Relaxed structures: Cu2ZnSnS4

One point defect at a time was put into Cu2ZnSnS4: Cu vacancy (site 2 of 2); Sn vacancy; Zn-on-Sn antisite. The perfect cell has 32 atoms. Its lattice was held, and the atoms relaxed.

Cu2ZnSnS4 (I-4), relaxed in PBEsol (VASP):
{"group": "I-4", "cell": {"a": 5.376, "c": 10.761}, "sites": [["Cu", "2a", 0, 0, 0], ["Cu", "2c", 0, 0.5, 0.25], ["S", "8g", 0.2322, 0.7591, 0.1298], ["Sn", "2b", 0, 0, 0.5], ["Zn", "2d", 0, 0.5, 0.75]]}

A neutral Cu vacancy (site 2 of 2) in Cu2ZnSnS4 (I-4), 32-atom cell, relaxed in PBEsol (VASP):
{"group": "I-4", "cell": {"a": 7.603, "c": 21.521}, "sites": [["Cu", "2a", 0, 0, 0], ["Cu", "2b", 0, 0, 0.5], ["Cu", "2c", 0, 0.5, 0.25], ["Cu", "8g", 0.2441, 0.7508, 0.6263], ["S", "8g", 0.0116, 0.7382, 0.6921], ["S", "8g", 0.0127, 0.2451, 0.9393], ["S", "8g", 0.0138, 0.2457, 0.4396], ["S", "8g", 0.0146, 0.7467, 0.1897], ["Sn", "8g", 0.245, 0.2491, 0.627], ["Zn", "4e", 0, 0, 0.2538], ["Zn", "4f", 0, 0.5, 0.5003]]}

A neutral Sn vacancy in Cu2ZnSnS4 (I-4), 32-atom cell, relaxed in PBEsol (VASP):
{"group": "I-4", "cell": {"a": 7.603, "c": 21.521}, "sites": [["Cu", "4e", 0, 0, 0.2497], ["Cu", "4f", 0, 0.5, 0.0055], ["Cu", "8g", 0.2412, 0.252, 0.3771], ["S", "8g", 0.0019, 0.2642, 0.9349], ["S", "8g", 0.0038, 0.7644, 0.1844], ["S", "8g", 0.0044, 0.7645, 0.6841], ["S", "8g", 0.0114, 0.2556, 0.4397], ["Sn", "2a", 0, 0, 0], ["Sn", "2c", 0, 0.5, 0.25], ["Sn", "2d", 0, 0.5, 0.75], ["Zn", "8g", 0.2325, 0.7497, 0.3803]]}

A neutral Zn-on-Sn antisite in Cu2ZnSnS4 (I-4), 32-atom cell, spin-polarized, relaxed in PBEsol (VASP):
{"group": "I-4", "cell": {"a": 7.603, "c": 21.521}, "sites": [["Cu", "4e", 0, 0, 0.2501], ["Cu", "4f", 0, 0.5, 0.0025], ["Cu", "8g", 0.2444, 0.2513, 0.3765], ["S", "8g", 0.003, 0.7642, 0.1846], ["S", "8g", 0.0046, 0.2646, 0.9352], ["S", "8g", 0.0052, 0.764, 0.6843], ["S", "8g", 0.0066, 0.2532, 0.4388], ["Sn", "2a", 0, 0, 0], ["Sn", "2c", 0, 0.5, 0.25], ["Sn", "2d", 0, 0.5, 0.75], ["Zn", "2b", 0, 0, 0.5], ["Zn", "8g", 0.2396, 0.7503, 0.3784]]}
